Relaxed structures: In8AlGaAs10

A uniaxial stress strained In8AlGaAs10 along [010]. Positive strain is tensile. Indices refer to the conventional cell of the ordered crystal (Cm). The atoms and the rest of the lattice relaxed, so that the only stress is the imposed one.

In8AlGaAs10 (Cm), relaxed in PBEsol (VASP):
{"group": "Cm", "cell": {"a": 7.357, "b": 21.244, "c": 7.357, "beta": 109.58}, "sites": [["Al", "2a", 0.124, 0.5, 0.3761], ["As", "2a", 0.485, 0, 0.0144], ["As", "2a", 0.4857, 0.5, 0.5153], ["As", "4b", 0.0038, 0.1998, 0.496], ["As", "4b", 0.0039, 0.094, 0.9962], ["As", "4b", 0.004, 0.3002, 0.9961], ["As", "4b", 0.0041, 0.4059, 0.4959], ["Ga", "2a", 0.1236, 0, 0.8766], ["In", "4b", 0.1241, 0.4036, 0.8753], ["In", "4b", 0.1246, 0.0963, 0.3758], ["In", "4b", 0.1255, 0.3026, 0.3742], ["In", "4b", 0.1258, 0.1973, 0.8743]]}

In8AlGaAs10 (Cm), -2% uniaxial strain along [010], relaxed in r2SCAN (VASP):
{"group": "Cm", "cell": {"a": 7.422, "b": 20.859, "c": 7.422, "beta": 110.03}, "sites": [["Al", "2a", 0.3758, 0, 0.624], ["As", "2a", 0.0155, 0.5, 0.9839], ["As", "2a", 0.0159, 0, 0.4843], ["As", "4b", 0.4966, 0.0938, 0.5034], ["As", "4b", 0.4969, 0.406, 0.0031], ["As", "4b", 0.4969, 0.1998, 0.0029], ["As", "4b", 0.4972, 0.3002, 0.5031], ["Ga", "2a", 0.376, 0.5, 0.1238], ["In", "4b", 0.373, 0.3026, 0.127], ["In", "4b", 0.3734, 0.1974, 0.6268], ["In", "4b", 0.3744, 0.4037, 0.625], ["In", "4b", 0.375, 0.0963, 0.1257]]}

In8AlGaAs10 (Cm), -2% uniaxial strain along [010], relaxed in PBEsol (VASP):
{"group": "Cm", "cell": {"a": 7.41, "b": 20.818, "c": 7.41, "beta": 109.94}, "sites": [["Al", "2a", 0.3752, 0, 0.6247], ["As", "2a", 0.0152, 0, 0.4838], ["As", "2a", 0.016, 0.5, 0.9847], ["As", "4b", 0.497, 0.094, 0.503], ["As", "4b", 0.4971, 0.1998, 0.0027], ["As", "4b", 0.4972, 0.4059, 0.0028], ["As", "4b", 0.4974, 0.3002, 0.5029], ["Ga", "2a", 0.3757, 0.5, 0.1242], ["In", "4b", 0.373, 0.3026, 0.127], ["In", "4b", 0.3732, 0.1974, 0.6269], ["In", "4b", 0.3743, 0.4038, 0.6253], ["In", "4b", 0.3748, 0.0963, 0.1257]]}

In8AlGaAs10 (Cm), -1% uniaxial strain along [010], relaxed in r2SCAN (VASP):
{"group": "Cm", "cell": {"a": 7.396, "b": 21.071, "c": 7.396, "beta": 109.76}, "sites": [["Al", "2a", 0.1239, 0.5, 0.3763], ["As", "2a", 0.4845, 0.5, 0.5154], ["As", "2a", 0.4849, 0, 0.0158], ["As", "4b", 0.0032, 0.1998, 0.4965], ["As", "4b", 0.0035, 0.3002, 0.9966], ["As", "4b", 0.0035, 0.094, 0.9965], ["As", "4b", 0.0038, 0.4062, 0.4961], ["Ga", "2a", 0.1238, 0, 0.8766], ["In", "4b", 0.1246, 0.4037, 0.8747], ["In", "4b", 0.1252, 0.0963, 0.3754], ["In", "4b", 0.1262, 0.3026, 0.3736], ["In", "4b", 0.1265, 0.1974, 0.8734]]}

In8AlGaAs10 (Cm), -1% uniaxial strain along [010], relaxed in PBEsol (VASP):
{"group": "Cm", "cell": {"a": 7.384, "b": 21.031, "c": 7.384, "beta": 109.72}, "sites": [["Al", "2a", 0.3755, 0, 0.6243], ["As", "2a", 0.0147, 0, 0.4841], ["As", "2a", 0.0156, 0.5, 0.9851], ["As", "4b", 0.4965, 0.094, 0.5035], ["As", "4b", 0.4967, 0.1998, 0.0032], ["As", "4b", 0.4967, 0.406, 0.0032], ["As", "4b", 0.4969, 0.3002, 0.5033], ["Ga", "2a", 0.376, 0.5, 0.1238], ["In", "4b", 0.3735, 0.3027, 0.1265], ["In", "4b", 0.3737, 0.1974, 0.6264], ["In", "4b", 0.3747, 0.4037, 0.6248], ["In", "4b", 0.3753, 0.0963, 0.1253]]}

In8AlGaAs10 (Cm), +1% uniaxial strain along [010], relaxed in r2SCAN (VASP):
{"group": "Cm", "cell": {"a": 7.344, "b": 21.497, "c": 7.344, "beta": 109.22}, "sites": [["Al", "2a", 0.3767, 0, 0.623], ["As", "2a", 0.0144, 0.5, 0.9848], ["As", "2a", 0.0149, 0, 0.4851], ["As", "4b", 0.4953, 0.0938, 0.5048], ["As", "4b", 0.4957, 0.1998, 0.0043], ["As", "4b", 0.4958, 0.406, 0.0042], ["As", "4b", 0.4959, 0.3002, 0.5044], ["Ga", "2a", 0.3767, 0.5, 0.1226], ["In", "4b", 0.3744, 0.3027, 0.1257], ["In", "4b", 0.3746, 0.1974, 0.6256], ["In", "4b", 0.3756, 0.4036, 0.6237], ["In", "4b", 0.3763, 0.0964, 0.1245]]}

In8AlGaAs10 (Cm), +1% uniaxial strain along [010], relaxed in PBEsol (VASP):
{"group": "Cm", "cell": {"a": 7.33, "b": 21.456, "c": 7.33, "beta": 109.3}, "sites": [["Al", "2a", 0.3764, 0, 0.6235], ["As", "2a", 0.014, 0, 0.4851], ["As", "2a", 0.0147, 0.5, 0.9859], ["As", "4b", 0.4954, 0.0941, 0.5046], ["As", "4b", 0.4956, 0.1998, 0.0044], ["As", "4b", 0.4958, 0.3002, 0.5044], ["As", "4b", 0.4958, 0.406, 0.0042], ["Ga", "2a", 0.3767, 0.5, 0.123], ["In", "4b", 0.3747, 0.3027, 0.1253], ["In", "4b", 0.3748, 0.1974, 0.6254], ["In", "4b", 0.3758, 0.4036, 0.6237], ["In", "4b", 0.3763, 0.0964, 0.1243]]}

In8AlGaAs10 (Cm), +2% uniaxial strain along [010], relaxed in r2SCAN (VASP):
{"group": "Cm", "cell": {"a": 7.318, "b": 21.71, "c": 7.318, "beta": 108.93}, "sites": [["Al", "2a", 0.3771, 0, 0.6226], ["As", "2a", 0.0141, 0.5, 0.985], ["As", "2a", 0.0146, 0, 0.4854], ["As", "4b", 0.4949, 0.0938, 0.5052], ["As", "4b", 0.4953, 0.1998, 0.0048], ["As", "4b", 0.4954, 0.3002, 0.5049], ["As", "4b", 0.4954, 0.406, 0.0045], ["Ga", "2a", 0.377, 0.5, 0.1222], ["In", "4b", 0.3748, 0.3027, 0.1253], ["In", "4b", 0.375, 0.1974, 0.6253], ["In", "4b", 0.376, 0.4036, 0.6233], ["In", "4b", 0.3767, 0.0964, 0.1241]]}

In8AlGaAs10 (Cm), +2% uniaxial strain along [010], relaxed in PBEsol (VASP):
{"group": "Cm", "cell": {"a": 7.303, "b": 21.668, "c": 7.303, "beta": 109.0}, "sites": [["Al", "2a", 0.3768, 0, 0.6231], ["As", "2a", 0.0137, 0, 0.4854], ["As", "2a", 0.0144, 0.5, 0.9862], ["As", "4b", 0.4949, 0.0942, 0.5051], ["As", "4b", 0.4952, 0.1998, 0.0048], ["As", "4b", 0.4953, 0.3003, 0.5048], ["As", "4b", 0.4954, 0.4059, 0.0046], ["Ga", "2a", 0.3771, 0.5, 0.1227], ["In", "4b", 0.3751, 0.3027, 0.1248], ["In", "4b", 0.3752, 0.1975, 0.625], ["In", "4b", 0.3762, 0.4036, 0.6233], ["In", "4b", 0.3768, 0.0965, 0.1239]]}

In8AlGaAs10 (Cm), +2% uniaxial strain along [010], other dimensions held, relaxed in r2SCAN (VASP):
{"group": "Cm", "cell": {"a": 7.37, "b": 21.71, "c": 7.371, "beta": 109.49}, "sites": [["Al", "2a", 0.3772, 0, 0.6225], ["As", "2a", 0.0139, 0.5, 0.9852], ["As", "2a", 0.0146, 0, 0.4858], ["As", "4b", 0.495, 0.0939, 0.505], ["As", "4b", 0.4954, 0.1998, 0.0046], ["As", "4b", 0.4955, 0.406, 0.0046], ["As", "4b", 0.4955, 0.3003, 0.5047], ["Ga", "2a", 0.377, 0.5, 0.1226], ["In", "4b", 0.3748, 0.3026, 0.1253], ["In", "4b", 0.3749, 0.1974, 0.6253], ["In", "4b", 0.376, 0.4036, 0.6234], ["In", "4b", 0.3766, 0.0964, 0.1241]]}

In8AlGaAs10 (Cm), +2% uniaxial strain along [010], other dimensions held, relaxed in PBEsol (VASP):
{"group": "Cm", "cell": {"a": 7.356, "b": 21.668, "c": 7.357, "beta": 109.57}, "sites": [["Al", "2a", 0.3769, 0, 0.623], ["As", "2a", 0.0136, 0, 0.4857], ["As", "2a", 0.0141, 0.5, 0.9863], ["As", "4b", 0.4951, 0.0942, 0.505], ["As", "4b", 0.4953, 0.1998, 0.0046], ["As", "4b", 0.4954, 0.4059, 0.0046], ["As", "4b", 0.4955, 0.3003, 0.5047], ["Ga", "2a", 0.377, 0.5, 0.1227], ["In", "4b", 0.375, 0.3027, 0.1249], ["In", "4b", 0.3752, 0.1975, 0.625], ["In", "4b", 0.3762, 0.4035, 0.6234], ["In", "4b", 0.3766, 0.0965, 0.1239]]}
